Relaxed structures: MgGa2GeN4

The amount of S in MgGa2GeN4 was varied, by putting it in place of one N atom in cells of 40, 16 and 8 atoms. In each cell the atoms and the lattice relaxed.

MgGa2GeN4 (I-42m), relaxed in TPSS (VASP):
{"group": "I-42m", "cell": {"a": 4.612, "c": 8.914}, "sites": [["Ga", "4d", 0, 0.5, 0.25], ["Ge", "2b", 0, 0, 0.5], ["Mg", "2a", 0, 0, 0], ["N", "8i", 0.2343, 0.2343, 0.3734]]}

S substituting for N in MgGa2GeN4 (I-42m), 5% S, relaxed in r2SCAN (our DFT code):
40
Lattice="2.3093 6.9546 4.4775 -2.3249 -6.9407 4.4639 6.9397 -2.3077 4.455" pbc="T T T"
Mg 0.19 -0.184 0.229
Ga 2.346 0.003 2.25
Ga 0.025 -2.311 2.253
N -1.036 -3.542 3.342
N 1.086 -1.054 3.332
N 3.551 1.113 3.338
Ge -0.003 0.006 4.447
Mg 2.309 2.364 4.419
Ge -0.001 -4.627 4.491
Mg 2.302 -2.291 4.483
Ge 4.463 0.168 4.65
N 1.105 1.082 5.538
N -1.057 -5.673 5.64
N 5.676 -3.567 5.62
N 1.068 -3.545 5.59
N 5.68 1.132 5.648
N 3.536 3.567 5.591
N 3.501 -1.049 5.653
Ga 2.32 -4.611 6.671
Ga -0.021 -2.309 6.679
Ga 4.619 -2.306 6.709
Ga 2.257 0.019 6.743
Ga 6.934 0.022 6.712
Ga 4.564 2.337 6.743
S 3.431 -8.066 7.801
N 3.379 -3.393 7.799
N 1.217 -1.263 7.804
N 5.861 -1.227 7.801
N 3.345 1.248 7.838
N 7.992 1.292 7.793
N 5.814 3.404 7.814
Mg 4.609 -4.662 8.888
Ge 2.289 -2.338 8.902
Mg 4.617 0.009 8.928
Ge 6.933 2.368 8.912
N 5.858 -3.414 9.984
N 3.341 -1.237 10.013
N 5.865 1.285 10.015
Ga 4.457 -2.497 10.969
Ga 7.128 0.172 10.975

S substituting for N in MgGa2GeN4 (I-42m), 5% S, relaxed in PBEsol (our DFT code):
40
Lattice="2.3105 6.9626 4.476 -2.3251 -6.9487 4.4619 6.944 -2.3108 4.454" pbc="T T T"
Mg 0.193 -0.186 0.235
Ga 0.025 -2.315 2.251
Ga 2.348 0.003 2.251
N -1.037 -3.545 3.34
N 1.086 -1.057 3.329
N 3.555 1.113 3.334
Ge -0.004 0.007 4.444
Mg 2.311 2.366 4.416
Ge 0 -4.632 4.488
Mg 2.304 -2.292 4.482
Ge 4.469 0.164 4.647
N 1.106 1.083 5.537
N -1.057 -5.679 5.641
N 5.678 -3.569 5.621
N 1.07 -3.547 5.589
N 5.684 1.135 5.649
N 3.537 3.569 5.589
N 3.502 -1.052 5.653
Ga 2.322 -4.617 6.669
Ga -0.02 -2.311 6.677
Ga 4.621 -2.308 6.708
Ga 2.259 0.02 6.741
Ga 6.938 0.022 6.709
Ga 4.566 2.34 6.741
S 3.438 -8.08 7.794
N 3.382 -3.398 7.794
N 1.218 -1.263 7.798
N 5.864 -1.226 7.796
N 3.35 1.247 7.833
N 7.997 1.292 7.788
N 5.817 3.41 7.812
Mg 4.612 -4.668 8.884
Ge 2.291 -2.341 8.899
Mg 4.621 0.008 8.925
Ge 6.939 2.37 8.909
N 5.863 -3.42 9.982
N 3.344 -1.235 10.011
N 5.867 1.286 10.013
Ga 4.46 -2.5 10.963
Ga 7.133 0.173 10.971

S substituting for N in MgGa2GeN4 (I-42m), 12.5% S, relaxed in r2SCAN (our DFT code) (doubtful: the cells may differ in a second way, such as a distortion that only some of them made, so their differences needn't come from the stated change):
16
Lattice="-2.3322 -2.3536 -4.5392 2.3536 2.3322 -4.5392 4.7132 -4.7132 -0.0221" pbc="T T T"
Ge 2.238 -2.238 -8.96
Mg 0.136 -0.136 -8.937
Ga 2.64 -4.519 -7.071
Ga 4.519 -2.64 -7.071
Ga 0.001 -2.364 -6.761
Ga 2.364 -0.001 -6.761
N 1.097 -1.097 -5.684
N 3.64 -3.64 -5.58
Mg 2.356 -2.356 -4.516
Ge 0.037 -0.037 -4.51
N 1.043 -3.553 -3.389
N -1.013 -1.145 -3.4
N 3.553 -1.043 -3.389
N 1.145 1.013 -3.4
S 3.47 -3.47 -1.283
N 1.245 -1.245 -1.127

S substituting for N in MgGa2GeN4 (I-42m), 12.5% S, relaxed in PBEsol (our DFT code) (doubtful: the cells may differ in a second way, such as a distortion that only some of them made, so their differences needn't come from the stated change):
16
Lattice="-2.3343 -2.3593 -4.5347 2.3593 2.3343 -4.5347 4.7176 -4.7176 -0.0258" pbc="T T T"
Ge 2.242 -2.242 -8.948
Mg 0.15 -0.15 -8.924
Ga 2.628 -4.538 -7.061
Ga 4.538 -2.628 -7.061
Ga 0.003 -2.369 -6.757
Ga 2.369 -0.003 -6.757
N 1.101 -1.101 -5.681
N 3.644 -3.644 -5.6
Mg 2.361 -2.361 -4.519
Ge 0.037 -0.037 -4.51
N 1.051 -3.559 -3.384
N -1.021 -1.143 -3.396
N 3.559 -1.051 -3.384
N 1.143 1.021 -3.396
S 3.478 -3.478 -1.27
N 1.247 -1.247 -1.134

S substituting for N in MgGa2GeN4 (I-42m), 25% S, relaxed in r2SCAN (our DFT code) (doubtful: the cells may differ in a second way, such as a distortion that only some of them made, so their differences needn't come from the stated change):
8
Lattice="-0.007 4.8308 0.0388 -4.8308 0.007 0.0388 2.375 2.4487 4.6651" pbc="T T T"
Ge -2.537 2.537 0.208
Mg -4.733 4.733 0.265
N -3.545 1.33 1.223
N -1.33 3.545 1.223
Ga -0.257 2.149 2.154
Ga -2.156 5.088 2.193
S 1.094 3.729 3.383
N -1.181 6.005 3.695

S substituting for N in MgGa2GeN4 (I-42m), 25% S, relaxed in PBEsol (our DFT code) (doubtful: the cells may differ in a second way, such as a distortion that only some of them made, so their differences needn't come from the stated change):
8
Lattice="-0.0024 4.836 0.0422 -4.836 0.0024 0.0422 2.3765 2.457 4.6542" pbc="T T T"
Ge -2.537 2.537 0.213
Mg -4.727 4.727 0.272
N -3.554 1.328 1.226
N -1.328 3.554 1.226
Ga -0.251 2.162 2.154
Ga -2.164 5.087 2.196
S 1.098 3.736 3.375
N -1.18 6.013 3.678

S substituting for N in MgGa2GeN4 (I-42m), 25% S, relaxed in TPSS (VASP) (doubtful: the cells may differ in a second way, such as a distortion that only some of them made, so their differences needn't come from the stated change):
8
Lattice="0.004 4.875 0.042 -4.875 -0.004 0.042 2.3996 2.4793 4.7053" pbc="T T T"
Ge -2.551 2.551 0.218
Mg -4.756 4.756 0.268
N -3.595 1.321 1.244
N -1.321 3.595 1.244
Ga -0.256 2.177 2.177
Ga -2.173 5.131 2.219
S 1.118 3.761 3.413
N -1.187 6.066 3.71
